Tetragonal Tl2CdGeS4 from first principles

The starting structure is a calculated one, made by putting other elements into a structure from the Materials Project or the Crystallography Open Database and relaxing it with the learned potential PET-OMat.

Method
We optimised the atoms and lattice with plane-wave HSE06 in VASP, keeping the symmetry. For comparison we relaxed it with r2SCAN (VASP) and the machine-learned potential PET-MAD-S 1.6.

Computing times, on virtual CPUs of a shared Intel Xeon server
Method | k-points | One run
HSE06 (VASP) | 3×3×3 | 6.9 min on 4 CPUs
r2SCAN (VASP) | 5×5×5 | 3.8 min on 1 CPU
LAK (VASP) | 5×5×5 | 3.5 min on 1 CPU
MGGAC (VASP) | 5×5×5 | 2.9 min on 1 CPU
PET-MAD-S 1.6 | n/a | under 1 s on 1 CPU
One run is the wall time to compute the 8-atom cell from scratch, at fixed geometry with those k-points, plus any analysis of its bands, orbitals and charges, which differs between methods. Semilocal runs correct the energies, forces and stresses of HSE06 (VASP) for a coarse k-mesh, and a single run's time leaves them out.

Spin-orbit coupling is left out of the properties listed below, though the crystal holds Tl. The formation energy's elemental references include the S8 molecule. The HSE06 k-mesh is coarse, which can put its gap about 0.05 eV off.

Properties
Property | Method and value
Band gap (eV) | HSE06 gives 1.64, r2SCAN gives 1.30
Formation energy (eV/atom) | HSE06 gives −0.502, r2SCAN gives −0.574, PET-MAD-S 1.6 gives −0.607
Volume per atom (Å³) | HSE06 gives 25.63, r2SCAN gives 25.20, PET-MAD-S 1.6 gives 25.17
Bulk modulus (GPa) | PET-MAD-S 1.6 gives 31

In HSE06 the gap is direct. PBEsol in the program VASP disagrees on the band gap, giving 0.73 eV. Local-orbital LDA in the program SIESTA disagrees on the band gap, giving 0.84 eV.

Stability
At 0 K, PBEsol in the program VASP finds a vibration that is very soft or unstable, though PBEsol in the program GPAW finds no imaginary vibration at the zone centre.

Structure
data_Tl2CdGeS4
_symmetry_space_group_name_H-M 'I-42m'
_symmetry_Int_Tables_number 121
_cell_length_a 7.888
_cell_length_b 7.888
_cell_length_c 6.591
_cell_angle_alpha 90
_cell_angle_beta 90
_cell_angle_gamma 90
loop_
_atom_site_label
_atom_site_fract_x
_atom_site_fract_y
_atom_site_fract_z
S1 0.3434 0.3434 0.2105
Ge1 0 0 0.5
Cd1 0 0 0
Tl1 0 0.5 0